Computed properties of AuZn5 (F-43m)

AuZn5 was built from AgZn5 (Cmmm) by replacing Ag by Au, then relaxing it anew from a structure of space group F-43m.

How was it computed?
The geometry is from r2SCAN (VASP, 450 eV cutoff) under symmetry constraints. Values from PBEsol (GPAW) follow a separate relaxation.

Computing times, on virtual CPUs of a shared Intel Xeon server
Method | k-points | One run
r2SCAN (VASP) | 9×9×9 | not given
PBEsol (GPAW) | 9×9×9 | 2.3 min on 2 CPUs
TPSS (VASP) | 9×9×9 | not given
OFR2 (VASP) | 9×9×9 | not given
HSE06 (VASP) | 8×8×8 | not given
HSEsol (VASP) | 8×8×8 | not given
RPA@r2SCAN (VASP) | n/a | not given
One run is the wall time to compute the 6-atom cell from scratch, at fixed geometry with those k-points, plus any analysis of its bands, orbitals and charges, which differs between methods. HSE06 (VASP) takes its exact exchange from every second k-point along each axis. HSEsol (VASP) takes its exact exchange from every second k-point along each axis. The RPA's time for a cell covers about twenty starts of its program, on the primitive cell and several k-meshes, which count as one run.

A machine-learned potential finds that this structure, once disturbed, distorts and gains at least 104 meV per atom. Optical values are for the mean permittivity over polarisations, from direct transitions, broadened by 0.1 eV or more, and lack excitons, local fields and phonons. They have a k-mesh of their own (14×14×14), which can leave them a few per cent off. Free electrons have Gaussian fillings of 0.2 eV here, and an assumed damping of 0.1 eV. In tests on known metals, the reflectance of orange or red light was typically 5 points off, but up to 30 in coloured ones such as copper and gold.

Where are the atoms?
The crystal is cubic (F-43m). Its primitive cell in JSON:
{"lattice_angstrom": [[0.0, 3.5328, 3.5328], [3.5328, 0.0, 3.5328], [3.5328, 3.5328, 0.0]], "species": ["Zn", "Zn", "Zn", "Zn", "Zn", "Au"], "fractional": [[0.75, 0.75, 0.75], [0.3749, 0.8753, 0.3749], [0.3749, 0.3749, 0.8753], [0.3749, 0.3749, 0.3749], [0.8753, 0.3749, 0.3749], [0.0, 0.0, 0.0]]}

What is known of its stability?
At 0 K, the machine-learned potential PET-MAD-S 1.6 finds it unstable, with imaginary vibration at the zone centre (down to 51i cm⁻¹). In r2SCAN another structure, of space group P-62m, lies 114 meV/atom lower. The RPA's numerical error is about 5 meV per atom in a crystal with a clear gap and 15 in one without, or at times three times that, so it doesn't resolve smaller differences. In RPA@r2SCAN (VASP), at the r2SCAN geometry, this crystal's formation energy from the elements is −0.022 eV/atom, and another structure, of space group P-62m, lies 114 meV/atom lower.

What does the calculation predict?
Formation energy (eV/atom): r2SCAN gives −0.004, PBEsol gives −0.014
Volume per atom (Å³): r2SCAN gives 14.70, PBEsol gives 14.48
Reflectance at 589 nm (%): r2SCAN gives 75.8, PBEsol gives 77.4
Refractive index at 589 nm: r2SCAN gives 3.40, PBEsol gives 3.11

It has no band gap in r2SCAN. It has none in HSE06 or HSEsol either.